Crystal record: IrSb3O8 (R-3m)

This crystal was derived from IrSb3S8 (R-3m) by replacing S by O.

r2SCAN+D3(BJ): meta-GGA DFT (VASP), gave the structure
rev-vdW-DF2: plane-wave DFT (VASP), relaxed for itself

Computing times, on virtual CPUs of a shared Intel Xeon server
Method | k-points | One run
r2SCAN+D3(BJ) (VASP) | 6×6×6 | 4.6 min on 1 CPU
rev-vdW-DF2 (VASP) | 6×6×6 | 2.7 min on 1 CPU
MS-PBEl (VASP) | 6×6×6 | 4.3 min on 1 CPU
HSE06+D3(BJ) (VASP) | 6×6×6 | 16 min on 16 CPUs
One run is the wall time to compute the 12-atom cell from scratch, at fixed geometry with those k-points, plus any analysis of its bands, orbitals and charges, which differs between methods. HSE06+D3(BJ) (VASP) takes its exact exchange from every second k-point along each axis.

The cell's proportions changed by 25% as it relaxed. A machine-learned potential finds that this structure, once disturbed, distorts and gains at least 30 meV per atom. The density of states is a broadened average over interpolated bands, and can be 20% or more from the value at the Fermi level itself.

The crystal is trigonal, R-3m (No. 166, hexagonal axes), with a = 6.546 Å, c = 12.471 Å. Its sites are O 6c (0, 0, 0.2604), 18h (0.1624, 0.3248, 0.0756); Sb 9e (0, 1/2, 0); Ir 3a (0, 0, 0).

Method | Formation energy (eV/atom) | Volume per atom (Å³) | Density of states within 0.4 eV of E_F (states/eV per atom)
r2SCAN+D3(BJ) | −1.120 | 12.85 | 0.18
rev-vdW-DF2 | −1.138 | 13.02 | 0.33

It has no band gap in r2SCAN+D3(BJ), and the states at the Fermi level are mainly O p and Sb s.